Relaxed structures: MoSi3C4

In MoSi3C4, one C atom in 16 (site 4 of 4) was replaced by B, N or P. All runs used one cell of 32 atoms, in which the atoms and the lattice relaxed.

B substituting for C (site 4 of 4) in MoSi3C4 (P3m1), 1 in 16, relaxed in PBEsol (VASP):
{"group": "P3m1", "cell": {"a": 6.218, "c": 10.567}, "sites": [["B", "1a", 0, 0, 0.0022], ["C", "1a", 0, 0, 0.4799], ["C", "1b", "1/3", "2/3", 0.2444], ["C", "1c", "2/3", "1/3", 0.7664], ["C", "3d", 0.1692, 0.3384, 0.7625], ["C", "3d", 0.3353, 0.1677, 0.2453], ["C", "3d", 0.5001, 0.0002, 0.0052], ["C", "3d", 0.5006, 0.0011, 0.4819], ["Mo", "1c", "2/3", "1/3", 0.5683], ["Mo", "3d", 0.1669, 0.3339, 0.5677], ["Si", "1a", 0, 0, 0.2982], ["Si", "1a", 0, 0, 0.8168], ["Si", "1b", "1/3", "2/3", 0.0624], ["Si", "3d", 0.3361, 0.1681, 0.0626], ["Si", "3d", 0.5003, 0.0006, 0.8254], ["Si", "3d", 0.5003, 0.0007, 0.3006]]}

N substituting for C (site 4 of 4) in MoSi3C4 (P3m1), 1 in 16, relaxed in PBEsol (VASP):
{"group": "P3m1", "cell": {"a": 6.14, "c": 10.63}, "sites": [["C", "1a", 0, 0, 0.4742], ["C", "1b", "1/3", "2/3", 0.2423], ["C", "1c", "2/3", "1/3", 0.7685], ["C", "3d", 0.001, 0.5005, 0.0044], ["C", "3d", 0.1673, 0.3346, 0.7699], ["C", "3d", 0.3327, 0.1664, 0.2411], ["C", "3d", 0.5007, 0.0014, 0.479], ["Mo", "1c", "2/3", "1/3", 0.5691], ["Mo", "3d", 0.1649, 0.3297, 0.5681], ["N", "1a", 0, 0, 0.0084], ["Si", "1a", 0, 0, 0.2998], ["Si", "1a", 0, 0, 0.8123], ["Si", "1b", "1/3", "2/3", 0.0642], ["Si", "3d", 0.0008, 0.5004, 0.3015], ["Si", "3d", 0.336, 0.168, 0.0641], ["Si", "3d", 0.5003, 0.0005, 0.823]]}

P substituting for C (site 4 of 4) in MoSi3C4 (P3m1), 1 in 16, relaxed in PBEsol (VASP):
{"group": "P3m1", "cell": {"a": 6.223, "c": 10.748}, "sites": [["C", "1a", 0, 0, 0.4718], ["C", "1b", "1/3", "2/3", 0.2462], ["C", "1c", "2/3", "1/3", 0.771], ["C", "3d", 0.0019, 0.5009, 0.007], ["C", "3d", 0.1718, 0.3436, 0.7642], ["C", "3d", 0.3373, 0.1686, 0.2467], ["C", "3d", 0.5027, 0.0054, 0.4819], ["Mo", "1c", "2/3", "1/3", 0.5711], ["Mo", "3d", 0.1646, 0.3291, 0.5657], ["P", "1a", 0, 0, 0.9879], ["Si", "1a", 0, 0, 0.2982], ["Si", "1a", 0, 0, 0.7728], ["Si", "1b", "1/3", "2/3", 0.0679], ["Si", "3d", 0.0009, 0.5004, 0.3062], ["Si", "3d", 0.3604, 0.1802, 0.0716], ["Si", "3d", 0.5006, 0.0011, 0.8252]]}
